Monoclinic MgHgZnSe3 from first principles

This crystal was built from MgHgZnTe3 (Cm; itself made from ZnTe by substitution) by replacing Te by Se.

How was it computed?
Structure relaxed by r2SCAN in our DFT code. Also run on that structure: the hybrid HSE06 (VASP).

Computing times, on virtual CPUs of a shared AMD EPYC server
Method | k-points | One run
r2SCAN (our DFT code) | 6×4×6 | 89 s on 1 CPU
r2SCAN+D3(BJ) (our DFT code) | 6×4×6 | 43 s on 1 CPU
TASK (VASP) | 6×4×6 | not given
HISS (our DFT code) | 4×3×4 | 1.8 min on 1 CPU
HSE06 (VASP) | 3×3×3 | not given
One run is the wall time to compute the 6-atom cell from scratch, at fixed geometry with those k-points, plus any analysis of its bands, orbitals and charges, which differs between methods. Semilocal runs correct the energies, forces and stresses of HISS (our DFT code) for a coarse k-mesh, and a single run's time leaves them out.

Spin-orbit coupling is left out of the properties listed below, though the crystal holds Hg. For the thermal conductivity, force constants were fitted to randomly displaced supercells, with k-meshes of their own, for the phonons' Boltzmann equation with three-phonon, four-phonon and isotope scattering. The crystal is perfect, ordered and at its 0 K volume, and conduction and scattering by electrons are left out. With r2SCAN or PBEsol, half of about 90 measured crystals came within a fifth and nine in ten within a factor of 2, not counting the softest and most anharmonic, for which no value is given. Heat that tunnels between modes is added, by Wigner's formula. A random alloy can conduct several times less than an ordered one, and tens of times less if its masses differ widely. A learned potential lacks long-range dipole forces, and is typically 10 to 25% from DFT.

What does the calculation predict?
Method | Band gap (eV) | Formation energy (eV/atom) | Volume per atom (Å³) | Mean lattice thermal conductivity at 300 K (W/(m K))
r2SCAN | 1.23 | −0.842 | 26.02 | 1.99
HSE06 | 1.74 | n/a | n/a | n/a

In r2SCAN the gap is direct; the valence edge is mainly Se p. With a new fit of force constants to other supercells, with denser k-meshes, and a denser mesh of phonons, r2SCAN gives a mean lattice thermal conductivity at 300 K of 2.21 W/(m K). WC in the program Quantum ESPRESSO disagrees on the band gap, giving 0.63 eV. Local-orbital PBEsol in the program GPAW disagrees on the band gap, giving 0.65 eV.

What is known of its stability?
At 0 K, r2SCAN finds no imaginary vibration at the zone centre.

Where are the atoms?
The crystal is monoclinic (Cm). Its primitive cell in JSON:
{"lattice_angstrom": [[0.0, 4.1823, 0.0], [-2.5288, 0.0, 5.3787], [6.942, -2.0912, -0.0057]], "species": ["Mg", "Zn", "Se", "Se", "Se", "Hg"], "fractional": [[0.0033, 0.5067, 0.0066], [0.666, 0.165, 0.332], [0.51, 0.7613, 0.02], [0.1612, 0.3866, 0.3224], [0.8296, 0.1049, 0.6591], [0.33, 0.8255, 0.6599]]}